Relaxed structures: FeCdGa5

In FeCdGa5, every Ga atom was replaced by Mg, Zn or Tl. Each began in the structure of FeCdGa5, and the atoms and the lattice relaxed within its symmetry.

FeCdGa5 (Ama2), relaxed in PBEsol (VASP):
{"group": "Ama2", "cell": {"a": 8.676, "b": 6.685, "c": 7.64}, "sites": [["Cd", "4b", 0.25, 0.2867, 0.1732], ["Fe", "4b", 0.25, 0.4354, 0.5105], ["Ga", "4a", 0, 0, 0.1751], ["Ga", "4a", 0, 0, 0.8351], ["Ga", "4b", 0.25, 0.2603, 0.8134], ["Ga", "8c", 0.0992, 0.1327, 0.4963]]}
